Relaxed structures from a DFT study of Sr on Si's site in GeSi (F-43m)

They can include metastable forms and reference structures, such as a clean host or a free molecule. Learned potentials proposed many of the starting structures, and made any amorphous part.

A periodic cell (Ge27Si26Sr, charge -2), relaxed in r2SCAN:
54
Lattice="-8.3202 0 8.3202 0 8.3202 8.3202 -8.3202 8.3202 0" pbc="T T T"
Ge -8.172 8.307 0.147
Ge -0.875 3.658 3.656
Si -6.869 6.903 4.101
Si -9.694 9.626 4.124
Si -4.153 4.147 4.163
Ge -5.568 5.511 5.527
Ge -8.283 8.243 5.505
Ge -11.083 11.011 5.523
Si -6.831 4.067 6.933
Si -9.669 6.868 6.906
Si -4.135 6.883 6.911
Si -12.429 9.637 6.879
Si -6.93 9.67 6.901
Si -9.705 12.458 6.904
Ge -8.261 5.475 8.281
Ge -11.075 8.245 8.292
Ge -5.524 8.281 8.293
Ge -13.767 10.934 8.259
Ge -2.719 11.03 8.31
Ge -8.316 11.056 8.296
Ge -11.063 13.818 8.325
Ge -5.523 13.821 8.3
Si -12.451 12.396 9.616
Si -9.657 15.197 9.645
Si -9.798 4.268 9.676
Si -6.911 6.895 9.691
Si -12.561 6.99 9.698
Si -9.701 9.659 9.68
Si -4.132 9.665 9.704
Si -6.92 12.441 9.694
Sr -15.799 10.572 10.136
Ge -14.045 8.374 10.917
Ge -13.809 13.795 11.027
Ge -11.06 16.546 11.047
Ge -11.191 5.641 11.074
Ge -8.305 8.283 11.085
Ge -11.111 11.016 11.079
Ge -5.526 11.053 11.092
Ge -8.314 13.81 11.098
Si -12.536 9.577 12.398
Si -12.447 15.181 12.449
Si -9.721 6.949 12.496
Si -6.902 9.654 12.483
Si -9.672 12.37 12.467
Si -15.208 12.559 12.528
Ge -13.85 11.034 13.815
Ge -11.057 13.78 13.841
Ge -11.104 8.345 13.871
Ge -8.29 11.007 13.907
Ge -16.612 13.929 13.928
Ge -13.835 16.559 13.855
Si -12.461 12.417 15.241
Si -9.627 9.564 15.313
Si -15.245 15.279 15.309

A periodic cell (Ge27Si26Sr), relaxed in r2SCAN:
54
Lattice="-8.3202 0 8.3202 0 8.3202 8.3202 -8.3202 8.3202 0" pbc="T T T"
Ge -0.525 3.051 3.301
Si -4.182 4.171 4.141
Si -6.916 6.981 4.059
Si -9.787 9.524 4.242
Ge -5.559 5.629 5.463
Ge -5.534 11.004 5.533
Ge -2.791 2.799 5.57
Ge -8.293 8.225 5.582
Si -6.903 4.173 6.801
Si -9.694 6.825 6.945
Si -4.136 6.932 6.907
Si -12.42 9.502 6.884
Si -6.939 9.667 6.942
Si -9.683 12.494 6.96
Ge -4.968 3.113 7.739
Ge -8.29 5.443 8.346
Ge -5.541 8.27 8.315
Ge -2.758 11.005 8.307
Ge -8.316 11.06 8.325
Ge -5.539 13.832 8.315
Ge -11.007 13.955 8.33
Ge -11.053 8.213 8.359
Ge -16.438 8.444 8.515
Si -9.82 4.161 9.732
Si -6.931 6.89 9.706
Si -12.57 6.963 9.734
Si -9.695 9.666 9.703
Si -4.167 9.667 9.713
Sr -15.219 10.893 9.688
Si -12.347 12.497 9.673
Si -6.932 12.461 9.708
Si -9.605 15.306 9.689
Ge -14.059 8.432 10.89
Ge -11.157 5.609 11.087
Ge -8.321 8.268 11.099
Ge -11.106 11.006 11.104
Ge -5.548 11.06 11.091
Ge -13.895 13.761 11.064
Ge -8.326 13.835 11.098
Ge -11.129 16.544 11.067
Si -12.552 9.574 12.405
Si -9.728 6.929 12.503
Si -6.923 9.665 12.474
Si -9.694 12.414 12.469
Si -12.492 15.143 12.468
Si -15.287 12.484 12.601
Ge -13.898 16.535 13.835
Ge -11.094 8.356 13.863
Ge -8.329 11.005 13.88
Ge -11.093 13.769 13.867
Ge -16.631 13.938 13.941
Si -9.634 9.575 15.323
Si -12.49 12.412 15.264
Si -15.276 15.29 15.352

A periodic cell (Ge27Si26Sr, charge +2), relaxed in r2SCAN:
54
Lattice="-8.3202 0 8.3202 0 8.3202 8.3202 -8.3202 8.3202 0" pbc="T T T"
Ge -8.139 8.291 0.18
Ge -2.845 5.638 2.803
Ge -0.559 3.135 3.336
Si -4.183 4.176 4.135
Si -6.963 6.947 4.091
Si -9.786 9.545 4.257
Ge -5.517 5.633 5.477
Ge -2.76 2.853 5.553
Ge -0.013 5.617 5.629
Ge -8.286 8.25 5.604
Ge -5.539 11.006 5.553
Si -6.911 4.201 6.819
Si -9.698 6.846 6.943
Si -4.131 6.951 6.927
Si -12.377 9.549 6.851
Si -6.932 9.674 6.961
Si -9.656 12.483 6.982
Ge -4.99 3.133 7.762
Ge -2.694 5.614 8.304
Ge -5.53 8.286 8.329
Ge -2.757 11.015 8.338
Ge -8.295 11.061 8.344
Ge -5.512 13.784 8.31
Ge -8.28 5.5 8.36
Ge -11.036 8.251 8.355
Si -9.821 4.203 9.73
Si -6.92 6.923 9.718
Si -12.551 6.952 9.676
Si -9.677 9.674 9.708
Si -4.163 9.677 9.728
Sr -15.266 10.925 9.699
Si -12.358 12.492 9.701
Si -6.92 12.457 9.719
Si -9.63 15.252 9.762
Ge -14.069 8.329 10.896
Ge -8.308 8.286 11.109
Ge -11.087 11.004 11.102
Ge -5.543 11.063 11.096
Ge -13.896 13.798 11.066
Ge -8.33 13.783 11.127
Ge -11.135 16.565 11.079
Si -12.565 9.611 12.395
Si -9.71 6.951 12.509
Si -6.91 9.677 12.477
Si -9.71 12.402 12.502
Si -12.479 15.155 12.479
Si -15.263 12.493 12.606
Ge -13.876 16.566 13.826
Ge -11.081 8.36 13.877
Ge -8.302 11.015 13.881
Ge -11.087 13.785 13.874
Si -12.458 12.402 15.252
Si -15.197 15.254 15.331
Si -9.607 9.622 15.352

A periodic cell (Ge27Si26Sr, charge -1, atomic moments summing to 0.5 μB), relaxed in r2SCAN:
54
Lattice="-8.3202 0 8.3202 0 8.3202 8.3202 -8.3202 8.3202 0" pbc="T T T"
Ge -2.889 5.643 2.753
Ge -0.794 3.469 3.579
Si -4.169 4.148 4.148
Si -6.886 6.904 4.091
Si -9.666 9.534 4.106
Ge -5.563 5.531 5.516
Ge -8.277 8.208 5.537
Ge -5.54 11.015 5.524
Ge -11.013 11.061 5.458
Ge -2.787 8.332 5.555
Si -12.355 9.586 6.803
Si -6.886 4.094 6.882
Si -9.687 6.84 6.919
Si -4.149 6.889 6.918
Si -6.944 9.659 6.921
Si -9.695 12.467 6.927
Ge -13.568 11.098 8.029
Ge -8.285 5.458 8.315
Ge -11.073 8.23 8.309
Ge -5.538 8.271 8.306
Ge -2.749 11.014 8.317
Ge -8.322 11.052 8.312
Ge -11.062 13.848 8.324
Ge -5.54 13.83 8.312
Ge -16.48 8.391 8.527
Si -9.839 4.235 9.702
Si -6.927 6.888 9.7
Si -12.586 6.999 9.709
Si -9.705 9.65 9.689
Si -4.152 9.655 9.714
Si -12.424 12.418 9.663
Si -6.929 12.442 9.702
Si -9.643 15.216 9.656
Sr -15.545 10.796 9.983
Ge -14.077 8.4 10.925
Ge -11.089 16.519 11.041
Ge -8.322 8.266 11.095
Ge -11.116 10.99 11.099
Ge -5.544 11.047 11.093
Ge -13.856 13.781 11.053
Ge -8.328 13.804 11.101
Si -12.553 9.564 12.416
Si -9.734 6.926 12.504
Si -6.917 9.647 12.48
Si -9.691 12.373 12.471
Si -12.464 15.156 12.459
Si -15.242 12.556 12.606
Ge -13.854 16.548 13.846
Ge -8.322 10.988 13.894
Ge -11.079 13.761 13.854
Ge -16.62 13.962 13.972
Si -9.645 9.562 15.328
Si -12.484 12.415 15.26
Si -15.257 15.318 15.354

A periodic cell (Ge27Si26Sr, charge +1, atomic moments summing to 0.5 μB), relaxed in r2SCAN:
54
Lattice="-8.3202 0 8.3202 0 8.3202 8.3202 -8.3202 8.3202 0" pbc="T T T"
Ge -2.846 5.625 2.782
Ge -0.553 3.097 3.321
Si -4.192 4.175 4.129
Si -6.951 6.97 4.072
Si -9.803 9.535 4.258
Ge -5.54 5.637 5.46
Ge -5.539 11.005 5.539
Ge -2.784 2.84 5.562
Ge -0.005 5.623 5.624
Ge -8.297 8.242 5.595
Si -6.91 4.188 6.796
Si -9.697 6.828 6.941
Si -4.139 6.944 6.914
Si -12.399 9.517 6.86
Si -6.939 9.674 6.949
Si -9.67 12.492 6.97
Ge -4.97 3.13 7.734
Ge -8.284 5.465 8.349
Ge -2.685 5.637 8.312
Ge -5.542 8.279 8.319
Ge -2.763 11.007 8.315
Ge -8.307 11.063 8.331
Ge -5.527 13.807 8.305
Ge -11.039 8.232 8.352
Ge -16.434 8.383 8.518
Si -9.829 4.181 9.723
Si -6.931 6.905 9.707
Si -12.561 6.958 9.695
Si -9.688 9.674 9.701
Si -4.172 9.675 9.715
Sr -15.234 10.936 9.695
Si -12.345 12.502 9.68
Si -6.932 12.465 9.707
Si -9.619 15.29 9.727
Ge -14.072 8.385 10.882
Ge -8.317 8.28 11.097
Ge -11.099 11.007 11.098
Ge -5.553 11.066 11.083
Ge -13.899 13.778 11.056
Ge -8.334 13.811 11.11
Ge -11.141 16.56 11.072
Si -12.559 9.592 12.396
Si -9.718 6.94 12.497
Si -6.919 9.675 12.466
Si -9.707 12.41 12.483
Si -12.491 15.146 12.467
Si -15.276 12.492 12.605
Ge -13.891 16.553 13.818
Ge -11.089 8.354 13.863
Ge -8.32 11.009 13.872
Ge -11.094 13.779 13.864
Si -9.623 9.595 15.332
Si -12.474 12.408 15.25
Si -15.235 15.277 15.337

A periodic cell (Ge27Si26Sr, charge +2), relaxed in r2SCAN:
54
Lattice="-8.3202 0 8.3202 0 8.3202 8.3202 -8.3202 8.3202 0" pbc="T T T"
Ge -5.523 5.477 0.09
Ge -2.86 5.566 2.813
Ge -11.101 8.316 2.842
Ge -8.286 5.474 2.861
Ge -0.272 3.083 3.229
Si -6.922 6.976 4.136
Si -4.179 4.123 4.195
Si -9.705 9.633 4.277
Ge -5.562 5.569 5.513
Ge -2.919 8.275 5.452
Ge -11.08 5.505 5.621
Ge -13.863 8.316 5.612
Ge -8.289 8.259 5.629
Ge -5.528 11.024 5.618
Ge -11.094 11.105 5.604
Ge -8.355 13.854 5.616
Si -6.924 4.181 6.919
Si -9.694 6.882 7.004
Si -4.184 6.897 6.956
Si -12.419 9.638 6.997
Si -6.928 9.669 7
Si -9.676 12.428 7.014
Ge -0.509 7.742 7.887
Ge -5.136 3.102 8.103
Ge -11.066 13.867 8.331
Ge -8.3 5.503 8.396
Ge -11.07 8.258 8.41
Ge -5.548 8.267 8.37
Ge -8.307 11.035 8.389
Ge -2.791 11.025 8.381
Sr -7.59 1.799 9.078
Si -9.773 4.173 9.765
Si -6.924 6.899 9.77
Si -12.562 6.973 9.774
Si -9.694 9.667 9.767
Si -4.177 9.655 9.762
Si -6.933 12.425 9.764
Si -12.405 12.501 9.849
Si -9.705 15.193 9.86
Ge -14.097 8.441 10.922
Ge -8.323 8.268 11.148
Ge -5.551 11.04 11.147
Ge -11.074 11.025 11.167
Ge -13.846 13.883 11.166
Si -12.62 9.654 12.392
Si -9.734 6.894 12.51
Si -6.933 9.654 12.523
Si -9.711 12.441 12.553
Si -15.166 12.491 12.597
Si -12.454 15.24 12.575
Ge -8.315 11.025 13.911
Si -9.858 9.632 15.162
Si -12.469 12.441 15.307
Si -15.18 15.187 15.315

A periodic cell (Ge27Si26Sr, charge -1, atomic moments summing to 0.5 μB), relaxed in r2SCAN:
54
Lattice="-8.3202 0 8.3202 0 8.3202 8.3202 -8.3202 8.3202 0" pbc="T T T"
Ge -2.848 5.584 2.762
Ge -0.627 3.265 3.416
Si -6.888 6.957 4.066
Si -4.152 4.127 4.165
Si -9.712 9.532 4.16
Ge -5.555 5.58 5.47
Ge -8.282 8.219 5.547
Ge -11.093 10.998 5.539
Ge -5.527 11.005 5.531
Ge -8.309 13.905 5.624
Si -6.937 4.178 6.826
Si -9.703 6.863 6.932
Si -4.141 6.903 6.913
Si -12.47 9.532 6.92
Si -6.943 9.661 6.931
Si -9.718 12.447 6.916
Ge -4.916 3.25 7.697
Ge -8.311 5.478 8.325
Ge -5.536 8.271 8.309
Ge -2.751 11.004 8.303
Ge -8.326 11.058 8.312
Ge -5.544 13.832 8.318
Ge -11.013 13.904 8.325
Ge -11.087 8.218 8.354
Ge -16.44 8.435 8.518
Si -9.809 4.181 9.699
Si -6.932 6.896 9.707
Si -12.571 6.959 9.748
Si -9.706 9.661 9.695
Si -4.154 9.658 9.715
Sr -15.251 10.899 9.717
Si -6.931 12.443 9.704
Si -12.369 12.506 9.715
Si -9.609 15.279 9.661
Ge -14.057 8.429 10.899
Ge -8.329 8.271 11.104
Ge -11.105 11.006 11.11
Ge -5.541 11.053 11.095
Ge -13.867 13.803 11.088
Ge -8.317 13.832 11.092
Ge -11.093 16.533 11.054
Si -12.54 9.566 12.416
Si -9.725 6.904 12.499
Si -6.921 9.659 12.482
Si -9.689 12.416 12.469
Si -12.474 15.18 12.48
Si -15.24 12.508 12.59
Ge -11.094 8.322 13.866
Ge -8.335 11.002 13.886
Ge -11.089 13.779 13.867
Ge -13.9 16.534 13.862
Si -9.641 9.561 15.318
Si -12.487 12.416 15.266
Si -15.293 15.282 15.347

A periodic cell (Ge27Si26Sr, charge -2), relaxed in r2SCAN:
54
Lattice="-8.3202 0 8.3202 0 8.3202 8.3202 -8.3202 8.3202 0" pbc="T T T"
Ge -2.754 2.721 0.071
Ge -5.564 5.519 0.053
Ge -8.242 8.293 0.195
Ge -5.567 2.759 2.836
Ge -2.8 5.538 2.786
Ge -8.339 10.963 2.856
Si -6.959 7.002 4.121
Si -4.166 4.175 4.199
Si -9.734 9.672 4.204
Ge -5.581 5.655 5.487
Ge -8.352 2.726 5.644
Ge -8.36 8.275 5.59
Ge -2.787 8.364 5.582
Ge -11.092 11.04 5.555
Ge -5.578 11.048 5.57
Ge -8.325 13.845 5.608
Si -6.976 4.283 6.88
Si -9.744 6.897 6.998
Si -4.167 6.971 6.959
Si -12.491 9.661 6.951
Si -6.978 9.689 6.974
Si -9.746 12.487 6.966
Ge -4.665 3.689 7.464
Ge -8.369 5.505 8.406
Ge -11.144 8.27 8.387
Ge -5.576 8.313 8.369
Ge -8.364 11.082 8.361
Ge -11.07 13.932 8.384
Sr -14.804 10.495 9.117
Si -9.756 9.696 9.749
Si -9.711 4.099 9.837
Si -12.548 6.93 9.809
Si -6.966 6.924 9.764
Si -4.178 9.683 9.776
Si -6.967 12.465 9.762
Si -12.467 12.557 9.791
Si -9.703 15.271 9.762
Ge -14.041 8.384 10.981
Ge -8.363 8.308 11.152
Ge -11.165 11.05 11.155
Ge -13.948 13.823 11.183
Ge -8.365 13.837 11.161
Ge -11.13 16.586 11.166
Si -9.745 6.912 12.546
Si -12.576 9.6 12.477
Si -6.956 9.69 12.549
Si -15.353 12.427 12.54
Si -9.742 12.435 12.545
Si -12.533 15.21 12.555
Ge -11.14 13.806 13.943
Ge -13.931 16.579 13.946
Si -12.516 12.403 15.332
Si -15.337 15.221 15.347
Si -9.677 9.588 15.38

A periodic cell (Ge27Si26Sr, charge -2), relaxed in r2SCAN:
54
Lattice="-8.3202 0 8.3202 0 8.3202 8.3202 -8.3202 8.3202 0" pbc="T T T"
Ge -2.847 5.548 2.76
Ge -0.705 3.409 3.508
Si -6.872 6.948 4.071
Si -9.677 9.546 4.115
Si -4.13 4.089 4.186
Ge -5.557 5.544 5.47
Ge -8.284 8.219 5.523
Ge -2.771 8.295 5.546
Ge -11.105 10.892 5.532
Ge -5.52 11.009 5.528
Ge -8.309 13.869 5.625
Si -6.959 4.177 6.85
Si -9.712 6.889 6.925
Si -4.144 6.878 6.914
Si -6.947 9.66 6.918
Si -9.757 12.409 6.879
Si -12.522 9.546 6.957
Ge -4.818 3.402 7.614
Ge -8.328 5.503 8.308
Ge -5.532 8.273 8.299
Ge -2.745 11.004 8.3
Ge -8.339 11.057 8.298
Ge -5.55 13.834 8.323
Ge -11.014 13.87 8.327
Ge -11.116 8.218 8.353
Ge -16.436 8.443 8.52
Si -9.611 15.272 9.642
Si -9.786 4.179 9.677
Si -6.93 6.901 9.706
Si -9.718 9.657 9.69
Si -4.147 9.651 9.716
Sr -15.243 10.92 9.722
Si -6.936 12.431 9.7
Si -12.388 12.514 9.749
Si -12.569 6.95 9.767
Ge -14.055 8.434 10.905
Ge -11.07 16.526 11.049
Ge -8.335 8.272 11.105
Ge -11.107 11.01 11.116
Ge -5.538 11.047 11.099
Ge -13.845 13.838 11.111
Ge -8.312 13.833 11.087
Si -12.528 9.559 12.427
Si -9.72 6.879 12.494
Si -6.919 9.65 12.49
Si -9.682 12.416 12.469
Si -12.461 15.205 12.494
Si -15.207 12.517 12.57
Ge -8.336 11.001 13.892
Ge -11.085 13.783 13.87
Ge -13.906 16.525 13.886
Si -9.648 9.552 15.31
Si -12.488 12.417 15.272
Si -15.313 15.273 15.345

A periodic cell (Ge64Si63Sr, charge -2), relaxed in r2SCAN:
128
Lattice="-11.0936 0 11.0936 0 11.0936 11.0936 -11.0936 11.0936 0" pbc="T T T"
Ge -5.55 5.551 0
Ge -5.551 2.782 2.782
Ge -8.327 5.559 2.773
Ge -11.099 8.339 2.78
Ge -0.891 3.666 3.667
Si -9.657 9.724 4.132
Si -4.165 4.175 4.17
Si -6.944 6.957 4.16
Si -12.517 12.441 4.184
Ge -5.559 5.561 5.543
Ge -8.342 8.328 5.545
Ge -11.075 11.068 5.532
Ge -8.321 2.776 5.552
Ge -11.099 5.543 5.557
Ge -13.913 13.826 5.583
Si -6.938 4.18 6.933
Si -9.706 6.944 6.93
Si -4.17 6.951 6.94
Si -12.477 9.709 6.928
Si -6.941 9.721 6.923
Si -9.724 12.493 6.922
Si -12.491 15.267 6.921
Si -15.286 12.463 6.958
Ge -5.537 2.782 8.306
Ge -8.334 5.567 8.311
Ge -2.768 5.556 8.322
Ge -11.099 8.32 8.321
Ge -5.558 8.342 8.325
Ge -19.406 11.086 8.323
Ge -13.868 11.087 8.319
Ge -8.33 11.105 8.311
Ge -11.107 13.879 8.317
Ge -11.084 2.755 8.363
Si -9.626 4.133 9.709
Si -12.47 6.92 9.71
Si -6.936 6.943 9.706
Si -15.247 9.704 9.706
Si -9.709 9.715 9.703
Si -4.156 9.72 9.71
Si -17.983 12.488 9.662
Si -12.486 12.486 9.704
Si -6.938 12.486 9.706
Si -15.252 15.271 9.703
Si -9.715 15.264 9.706
Si -12.483 18.045 9.71
Ge -19.336 13.791 11.031
Ge -13.844 2.752 11.091
Ge -11.058 5.526 11.076
Ge -5.535 5.564 11.097
Ge -19.413 8.335 11.092
Ge -13.862 8.32 11.089
Ge -8.324 8.327 11.095
Ge -16.644 11.088 11.085
Ge -11.096 11.097 11.092
Ge -5.544 11.105 11.099
Ge -13.872 13.871 11.091
Ge -8.325 13.871 11.093
Ge -11.096 16.652 11.097
Ge -13.875 19.411 11.106
Ge -22.094 11.109 11.182
Si -18.018 15.233 12.401
Si -12.464 20.799 12.426
Si -12.58 4.28 12.466
Si -9.71 6.939 12.483
Si -15.328 7.021 12.468
Si -12.486 9.716 12.482
Si -6.934 9.716 12.481
Si -18.08 9.767 12.493
Si -15.266 12.487 12.473
Si -9.712 12.488 12.483
Si -4.156 12.489 12.493
Si -12.486 15.262 12.478
Si -6.939 15.263 12.484
Si -15.255 18.034 12.476
Si -9.713 18.046 12.483
Sr -21.347 13.289 12.949
Ge -8.293 5.53 13.825
Ge -19.524 11.154 13.758
Ge -13.859 22.154 13.84
Ge -13.966 5.659 13.857
Ge -11.097 8.332 13.871
Ge -5.551 8.319 13.869
Ge -16.698 8.386 13.855
Ge -13.878 11.102 13.865
Ge -8.323 11.097 13.869
Ge -16.675 13.854 13.859
Ge -11.098 13.874 13.87
Ge -13.877 16.64 13.872
Si -18.073 12.417 15.204
Si -15.267 15.236 15.241
Si -18.029 18.015 15.243
Si -12.475 18.026 15.25
Si -15.251 20.799 15.247
Si -12.496 6.968 15.267
Si -15.277 9.732 15.258
Si -9.71 9.715 15.261
Si -12.484 12.484 15.256
Si -6.934 12.485 15.258
Si -9.706 15.261 15.257
Si -20.778 15.358 15.326
Ge -13.882 8.353 16.65
Ge -16.659 11.129 16.638
Ge -19.41 13.85 16.616
Ge -13.871 13.868 16.647
Ge -16.641 16.629 16.635
Ge -19.408 19.411 16.635
Ge -13.867 19.407 16.639
Ge -16.643 22.177 16.638
Ge -11.077 5.645 16.718
Ge -11.094 11.103 16.651
Si -12.491 9.733 18.045
Si -15.263 12.483 18.03
Si -9.702 12.485 18.04
Si -12.465 15.232 18.046
Si -18.041 15.252 18.018
Si -15.252 18.018 18.026
Si -18.028 20.796 18.019
Si -20.791 18.106 18.087
Ge -13.873 11.13 19.426
Ge -16.644 13.878 19.415
Ge -19.416 16.646 19.414
Ge -13.861 16.628 19.416
Ge -16.639 19.407 19.41
Ge -11.089 8.373 19.455
Si -12.434 12.406 20.845
Si -15.246 15.25 20.813
Si -18.033 18.03 20.804
Si -20.816 20.839 20.834

A periodic cell (Ge64Si63Sr), relaxed in r2SCAN:
128
Lattice="-11.0936 0 11.0936 0 11.0936 11.0936 -11.0936 11.0936 0" pbc="T T T"
Ge -5.55 5.548 0
Ge -8.323 5.554 2.771
Ge -11.091 8.341 2.773
Ge -0.532 3.127 3.31
Si -9.664 9.752 4.099
Si -4.168 4.171 4.153
Si -6.937 6.945 4.157
Si -12.564 12.334 4.247
Ge -11.092 5.55 5.543
Ge -5.548 5.555 5.544
Ge -8.323 8.362 5.508
Ge -16.64 11.092 5.55
Ge -8.303 13.821 5.545
Ge -2.788 2.786 5.565
Ge -11.057 11.036 5.577
Si -6.941 4.174 6.925
Si -4.158 6.943 6.933
Si -9.717 6.994 6.883
Si -6.929 9.72 6.92
Si -15.256 12.484 6.938
Si -9.714 12.478 6.945
Si -12.471 15.268 6.942
Si -12.488 9.688 6.952
Ge -8.317 5.637 8.25
Ge -5.542 2.786 8.315
Ge -2.77 5.554 8.324
Ge -11.096 8.306 8.336
Ge -5.54 8.341 8.316
Ge -13.868 11.092 8.323
Ge -8.317 11.089 8.32
Ge -11.094 13.869 8.328
Ge -5.546 13.864 8.322
Ge -8.32 16.641 8.325
Ge 0.002 8.361 8.36
Si -9.684 4.209 9.594
Si -17.953 12.327 9.637
Si -12.474 6.894 9.712
Si -6.928 6.961 9.702
Si -15.236 9.684 9.703
Si -9.709 9.71 9.707
Si -4.146 9.722 9.703
Si -12.48 12.481 9.708
Si -6.933 12.479 9.709
Si -15.246 15.268 9.716
Si -9.708 15.26 9.713
Si -12.476 18.038 9.712
Ge -7.743 3.175 10.522
Ge -11.071 5.51 11.116
Ge -5.473 5.639 11.092
Ge -19.413 8.339 11.096
Ge -13.849 8.303 11.094
Ge -8.321 8.327 11.097
Ge -2.729 8.367 11.096
Ge -16.61 11.034 11.134
Ge -11.091 11.093 11.096
Ge -5.545 11.09 11.094
Ge -2.768 13.822 11.081
Ge -13.86 13.87 11.094
Ge -8.318 13.866 11.092
Ge -11.089 16.65 11.098
Ge -22.049 11.213 11.229
Si -12.415 20.848 12.44
Si -12.584 4.2 12.501
Si -9.706 6.935 12.48
Si -15.299 6.985 12.471
Si -18.085 9.746 12.525
Si -12.48 9.71 12.478
Si -6.933 9.71 12.485
Si -15.242 12.479 12.474
Si -9.706 12.487 12.48
Si -4.167 12.478 12.49
Sr -20.774 13.614 12.464
Si -17.91 15.304 12.462
Si -12.475 15.261 12.48
Si -6.938 15.26 12.481
Si -9.706 18.044 12.482
Si -15.198 18.091 12.491
Ge -19.546 11.206 13.731
Ge -8.343 5.508 13.846
Ge -2.8 11.036 13.835
Ge -13.929 5.628 13.872
Ge -11.089 8.327 13.865
Ge -16.675 8.355 13.865
Ge -13.867 11.089 13.871
Ge -8.322 11.094 13.865
Ge -16.64 13.823 13.884
Ge -11.094 13.866 13.869
Ge -5.554 13.868 13.868
Ge -13.862 16.644 13.867
Ge -16.656 19.399 13.87
Si -18.069 12.399 15.21
Si -15.252 15.247 15.244
Si -9.706 15.26 15.249
Si -18.032 17.988 15.248
Si -12.472 18.034 15.246
Si -12.482 6.959 15.257
Si -15.266 9.718 15.258
Si -9.701 9.709 15.255
Si -12.478 12.479 15.254
Si -6.933 12.48 15.255
Si -15.272 20.779 15.262
Si -20.821 15.294 15.364
Ge -13.869 8.34 16.644
Ge -16.641 11.12 16.639
Ge -11.092 11.089 16.641
Ge -13.864 13.864 16.642
Ge -8.319 13.869 16.633
Ge -16.639 16.616 16.642
Ge -19.41 19.397 16.627
Ge -13.868 19.399 16.642
Ge -11.095 5.632 16.706
Si -12.482 9.721 18.04
Si -15.253 12.481 18.027
Si -9.698 12.479 18.018
Si -18.037 15.246 18.027
Si -12.466 15.247 18.029
Si -15.253 18.014 18.028
Si -18.02 20.779 18.013
Si -20.79 18.084 18.078
Ge -8.357 11.034 19.388
Ge -13.865 11.122 19.414
Ge -11.105 13.823 19.419
Ge -13.867 16.615 19.413
Ge -16.639 19.397 19.414
Si -12.435 12.399 20.844
Si -15.251 15.245 20.813
Si -18.035 18.032 20.809
Si -20.843 20.842 20.863

A periodic cell (Ge64Si63Sr, charge +2), relaxed in r2SCAN:
128
Lattice="-11.0936 0 11.0936 0 11.0936 11.0936 -11.0936 11.0936 0" pbc="T T T"
Ge -5.546 5.541 0.006
Ge -10.994 11.066 0.101
Ge -5.556 2.785 2.777
Ge -8.321 5.554 2.774
Ge -2.849 5.654 2.812
Ge -11.098 8.301 2.797
Ge -0.555 3.172 3.328
Si -6.946 6.959 4.15
Si -9.708 9.734 4.122
Si -4.185 4.186 4.162
Si -12.584 12.372 4.271
Ge -8.318 2.785 5.538
Ge -11.089 5.54 5.548
Ge -5.553 5.584 5.543
Ge -8.318 8.365 5.521
Ge -8.317 13.838 5.55
Ge -2.815 2.826 5.597
Ge -0.036 5.639 5.618
Ge -11.069 11.063 5.59
Si -6.934 4.186 6.91
Si -9.726 6.992 6.886
Si -4.159 6.963 6.936
Si -12.49 9.692 6.95
Si -6.934 9.741 6.917
Si -15.253 12.467 6.935
Si -9.714 12.491 6.951
Si -12.476 15.279 6.968
Ge -8.284 5.653 8.247
Ge -5.498 2.826 8.278
Ge -2.766 5.588 8.33
Ge -11.093 8.315 8.338
Ge -5.531 8.372 8.309
Ge -13.861 11.096 8.328
Ge -8.318 11.1 8.324
Ge -11.091 13.877 8.335
Ge -5.546 13.866 8.326
Ge -8.318 16.637 8.323
Si -9.683 4.236 9.6
Si -17.917 12.373 9.604
Si -12.483 6.909 9.708
Si -6.923 6.995 9.701
Si -15.24 9.693 9.7
Si -9.712 9.723 9.707
Si -4.138 9.74 9.717
Si -12.479 12.492 9.709
Si -6.935 12.489 9.712
Si -15.221 15.279 9.712
Si -9.705 15.266 9.716
Si -12.462 18.051 9.727
Ge -7.774 3.169 10.541
Ge -11.066 5.55 11.124
Ge -5.481 5.638 11.059
Ge -19.392 8.301 11.09
Ge -13.852 8.316 11.096
Ge -8.319 8.35 11.097
Ge -2.75 8.355 11.097
Ge -16.601 11.064 11.121
Ge -11.093 11.103 11.096
Ge -5.547 11.102 11.096
Ge -2.772 13.846 11.101
Ge -13.854 13.877 11.098
Ge -8.322 13.869 11.096
Ge -11.086 16.65 11.103
Si -12.588 4.236 12.507
Si -15.303 6.994 12.464
Si -9.706 6.97 12.484
Si -18.068 9.735 12.481
Si -12.481 9.722 12.477
Si -6.93 9.724 12.489
Si -15.239 12.492 12.475
Si -9.706 12.489 12.482
Si -4.173 12.492 12.493
Sr -20.826 13.616 12.461
Si -17.927 15.309 12.464
Si -12.473 15.265 12.483
Si -6.941 15.261 12.483
Si -9.704 18.038 12.485
Si -15.214 18.075 12.504
Si -12.445 20.81 12.506
Ge -19.555 11.116 13.73
Ge -8.35 5.539 13.84
Ge -11.093 8.349 13.871
Ge -5.565 8.312 13.869
Ge -16.67 8.367 13.873
Ge -13.864 11.101 13.87
Ge -8.319 11.105 13.87
Ge -2.813 11.065 13.851
Ge -16.641 13.838 13.872
Ge -11.093 13.869 13.867
Ge -13.867 16.635 13.871
Si -18.103 12.439 15.18
Si -9.706 15.261 15.247
Si -12.487 6.994 15.267
Si -15.271 9.742 15.255
Si -9.699 9.723 15.259
Si -12.477 12.488 15.254
Si -6.932 12.491 15.256
Si -15.258 15.248 15.252
Si -18.029 18 15.255
Si -12.485 18.015 15.265
Si -15.271 20.784 15.265
Si -20.819 15.31 15.359
Ge -8.319 8.313 16.626
Ge -16.657 11.134 16.626
Ge -11.092 11.101 16.642
Ge -5.551 11.095 16.637
Ge -13.862 13.866 16.643
Ge -16.64 16.623 16.643
Ge -13.87 19.403 16.643
Ge -13.88 8.371 16.657
Si -12.473 9.739 18.05
Si -15.252 12.494 18.03
Si -9.696 12.492 18.016
Si -18.031 15.249 18.026
Si -12.473 15.253 18.034
Si -15.255 18.023 18.027
Si -18.017 20.785 18.012
Si -20.779 18.076 18.07
Ge -11.092 8.356 19.439
Ge -13.846 11.13 19.435
Ge -8.338 11.066 19.376
Ge -11.088 13.846 19.415
Ge -13.871 16.625 19.413
Ge -16.639 19.404 19.413
Si -15.249 15.252 20.81
Si -18.017 18.015 20.797
Si -20.777 20.81 20.838
Si -12.407 12.451 20.875
